Crystal record: Mn2Fe4Al3In3 (I4/mmm)

This crystal was built from MnFe2Al3 (P4/mmm) by replacing 50% of the Al by In in an ordered pattern.

How was it computed?
PBEsol: plane-wave DFT (our DFT code), gave the structure
HSE06: hybrid DFT (our DFT code), relaxed for itself
MACE-MPA-0: machine-learned potential, relaxed for itself

Computing times, on virtual CPUs of a shared AMD EPYC server
Method | k-points | One run
PBEsol (our DFT code) | 8×8×8 | 1.7 min on 1 CPU
r2SCAN (our DFT code) | 8×8×8 | 64 s on 2 CPUs
TM (VASP) | 8×8×8 | not given
HSE06 (our DFT code) | 8×8×8 | 1.7 min on 16 CPUs
HSE12 (our DFT code) | 8×8×8 | 2.1 min on 16 CPUs
MACE-MPA-0 | n/a | under 1 s on 1 CPU
PBEsol+DMFT (w2dynamics) | 10×10×10 | not given
One run is the wall time to compute the 12-atom cell from scratch, at fixed geometry with those k-points, plus any analysis of its bands, orbitals and charges, which differs between methods. DMFT's k-points and times are for primitive cells, which can have fewer atoms, and one run covers its bands and all the iterations of its loop.

The cell's proportions changed by 26% as it relaxed. Relaxed with PBEsol (Quantum ESPRESSO) in place of PBEsol (our DFT code), this cell has proportions that differ by 3%, so its geometry is uncertain. The formation energy's elemental references include antiferromagnetic fcc Mn. HSE06 tends to make a metal's bands too wide and its moments too large, so a GGA is often nearer to measurement. The spins were started parallel, and another order may lie lower.

Where are the atoms?
The crystal is tetragonal (I4/mmm). Its primitive cell in extended XYZ format, in Å:
12
Lattice="-2.7889 2.7889 0 -2.7889 -2.7889 0 2.7889 0 10.8112" pbc="T T T"
In -1.394 -1.394 5.406
In -1.394 1.394 1.844
In -1.394 1.394 8.967
Al -1.394 1.394 5.406
Al -1.394 -1.394 1.876
Al -1.394 -1.394 8.935
Mn 0 0 0
Mn -2.789 0 0
Fe 0 0 3.636
Fe -2.789 0 3.636
Fe 0 0 7.175
Fe -2.789 0 7.175

What is known of its stability?
At 0 K, PBEsol finds no imaginary vibration at the zone centre, though MACE-MPA-0 finds it unstable, with imaginary vibration at the zone centre (down to 63i cm⁻¹). In PBEsol it is unstable against its elements.

What does the calculation predict?
Property | Method and value
Formation energy (eV/atom) | PBEsol gives 0.086, MACE-MPA-0 gives 0.075
Spin moment per atom (μB) | PBEsol gives 0.98, HSE06 gives 1.61
Volume per atom (Å³) | PBEsol gives 14.01, MACE-MPA-0 gives 14.72
Bulk modulus (GPa) | PBEsol gives 99

It has no band gap in PBEsol, and the states at the Fermi level are mainly Fe d. It has none in HSE06 or HSE12 either. In Quantum ESPRESSO, PBEsol gives a spin moment per atom of 1.08 μB. Dynamical mean-field theory (PBEsol+DMFT in w2dynamics; U = 6.6 eV and J = 0.82 eV on Fe d; U = 6 eV and J = 0.76 eV on Mn d) describes the paramagnet at 600 K. Such results depend on U and J. The paramagnet is a bad metal, in which d electrons of Mn scatter too strongly to form quasiparticles, so it has no mass enhancement. It has unscreened d moments of up to 2.7 μB.